Relaxed structures: Sc2Rh4ZnSn

In Sc2Rh4ZnSn, one Zn atom in 4 was replaced by Li, Al or In. All runs used one cell of 32 atoms, in which the atoms and the lattice relaxed.

Li substituting for Zn in Sc2Rh4ZnSn (R-3m), 1 in 4, relaxed in r2SCAN:
{"group": "R-3m", "cell": {"a": 8.89, "c": 21.8}, "sites": [["Li", "3a", 0, 0, 0], ["Rh", "6c", 0, 0, 0.1248], ["Rh", "6c", 0, 0, 0.3743], ["Rh", "18h", 0.0002, 0.5001, 0.1242], ["Rh", "18h", 0.001, 0.5005, 0.3742], ["Sc", "6c", 0, 0, 0.2536], ["Sc", "18h", 0.0004, 0.5002, 0.7465], ["Sn", "3b", 0, 0, 0.5], ["Sn", "9d", 0, 0.5, 0.5], ["Zn", "9e", 0, 0.5, 0]]}

Li substituting for Zn in Sc2Rh4ZnSn (R-3m), 1 in 4, relaxed in PBEsol:
{"group": "R-3m", "cell": {"a": 8.837, "c": 21.67}, "sites": [["Li", "3a", 0, 0, 0], ["Rh", "6c", 0, 0, 0.1245], ["Rh", "6c", 0, 0, 0.3742], ["Rh", "18h", 0.0002, 0.5001, 0.124], ["Rh", "18h", 0.0007, 0.5004, 0.3741], ["Sc", "6c", 0, 0, 0.2536], ["Sc", "18h", 0.0004, 0.5002, 0.7465], ["Sn", "3b", 0, 0, 0.5], ["Sn", "9d", 0, 0.5, 0.5], ["Zn", "9e", 0, 0.5, 0]]}

Li substituting for Zn in Sc2Rh4ZnSn (R-3m), 1 in 4, relaxed in r2SCAN+rVV10:
{"group": "R-3m", "cell": {"a": 8.859, "c": 21.72}, "sites": [["Li", "3a", 0, 0, 0], ["Rh", "6c", 0, 0, 0.1246], ["Rh", "6c", 0, 0, 0.3743], ["Rh", "18h", 0.0002, 0.5001, 0.1242], ["Rh", "18h", 0.0008, 0.5004, 0.3742], ["Sc", "6c", 0, 0, 0.2536], ["Sc", "18h", 0.0004, 0.5002, 0.7465], ["Sn", "3b", 0, 0, 0.5], ["Sn", "9d", 0, 0.5, 0.5], ["Zn", "9e", 0, 0.5, 0]]}

Al substituting for Zn in Sc2Rh4ZnSn (R-3m), 1 in 4, relaxed in r2SCAN:
{"group": "R-3m", "cell": {"a": 8.891, "c": 21.811}, "sites": [["Al", "3a", 0, 0, 0], ["Rh", "6c", 0, 0, 0.1225], ["Rh", "6c", 0, 0, 0.3737], ["Rh", "18h", 0.0011, 0.5005, 0.876], ["Rh", "18h", 0.004, 0.502, 0.6262], ["Sc", "6c", 0, 0, 0.2535], ["Sc", "18h", 0.0023, 0.5012, 0.2529], ["Sn", "3b", 0, 0, 0.5], ["Sn", "9d", 0, 0.5, 0.5], ["Zn", "9e", 0, 0.5, 0]]}

Al substituting for Zn in Sc2Rh4ZnSn (R-3m), 1 in 4, relaxed in PBEsol:
{"group": "R-3m", "cell": {"a": 8.84, "c": 21.686}, "sites": [["Al", "3a", 0, 0, 0], ["Rh", "6c", 0, 0, 0.1224], ["Rh", "6c", 0, 0, 0.3737], ["Rh", "18h", 0.001, 0.5005, 0.8761], ["Rh", "18h", 0.0037, 0.5019, 0.6262], ["Sc", "6c", 0, 0, 0.2535], ["Sc", "18h", 0.0024, 0.5012, 0.2528], ["Sn", "3b", 0, 0, 0.5], ["Sn", "9d", 0, 0.5, 0.5], ["Zn", "9e", 0, 0.5, 0]]}

Al substituting for Zn in Sc2Rh4ZnSn (R-3m), 1 in 4, relaxed in r2SCAN+rVV10:
{"group": "R-3m", "cell": {"a": 8.861, "c": 21.735}, "sites": [["Al", "3a", 0, 0, 0], ["Rh", "6c", 0, 0, 0.1225], ["Rh", "6c", 0, 0, 0.3737], ["Rh", "18h", 0.001, 0.5005, 0.876], ["Rh", "18h", 0.0038, 0.5019, 0.6262], ["Sc", "6c", 0, 0, 0.2535], ["Sc", "18h", 0.0024, 0.5012, 0.2528], ["Sn", "3b", 0, 0, 0.5], ["Sn", "9d", 0, 0.5, 0.5], ["Zn", "9e", 0, 0.5, 0]]}

In substituting for Zn in Sc2Rh4ZnSn (R-3m), 1 in 4, relaxed in r2SCAN:
{"group": "R-3m", "cell": {"a": 8.929, "c": 21.888}, "sites": [["In", "3a", 0, 0, 0], ["Rh", "6c", 0, 0, 0.126], ["Rh", "6c", 0, 0, 0.3741], ["Rh", "18h", 0, 0.5, 0.1242], ["Rh", "18h", 0.0049, 0.5024, 0.3747], ["Sc", "6c", 0, 0, 0.2532], ["Sc", "18h", 0.0036, 0.5018, 0.2527], ["Sn", "3b", 0, 0, 0.5], ["Sn", "9d", 0, 0.5, 0.5], ["Zn", "9e", 0, 0.5, 0]]}

In substituting for Zn in Sc2Rh4ZnSn (R-3m), 1 in 4, relaxed in PBEsol:
{"group": "R-3m", "cell": {"a": 8.877, "c": 21.759}, "sites": [["In", "3a", 0, 0, 0], ["Rh", "6c", 0, 0, 0.126], ["Rh", "6c", 0, 0, 0.374], ["Rh", "18h", 0, 0.5, 0.1241], ["Rh", "18h", 0.005, 0.5025, 0.3746], ["Sc", "6c", 0, 0, 0.2532], ["Sc", "18h", 0.0034, 0.5017, 0.2527], ["Sn", "3b", 0, 0, 0.5], ["Sn", "9d", 0, 0.5, 0.5], ["Zn", "9e", 0, 0.5, 0]]}

In substituting for Zn in Sc2Rh4ZnSn (R-3m), 1 in 4, relaxed in r2SCAN+rVV10:
{"group": "R-3m", "cell": {"a": 8.898, "c": 21.81}, "sites": [["In", "3a", 0, 0, 0], ["Rh", "6c", 0, 0, 0.126], ["Rh", "6c", 0, 0, 0.3741], ["Rh", "18h", 0, 0.5, 0.1242], ["Rh", "18h", 0.0049, 0.5024, 0.3747], ["Sc", "6c", 0, 0, 0.2532], ["Sc", "18h", 0.0035, 0.5018, 0.2526], ["Sn", "3b", 0, 0, 0.5], ["Sn", "9d", 0, 0.5, 0.5], ["Zn", "9e", 0, 0.5, 0]]}
